Relaxed structures: KYO2

In KYO2, every K atom was replaced by Na or Ag. Each began in the structure of KYO2, and the atoms and the lattice relaxed within its symmetry.

AgYO2 (R-3m), held on the lattice of KYO2, relaxed in PBE (VASP):
{"group": "R-3m", "cell": {"a": 3.479, "c": 18.768}, "sites": [["Ag", "3a", 0, 0, 0], ["O", "6c", 0, 0, 0.2277], ["Y", "3b", 0, 0, 0.5]]}
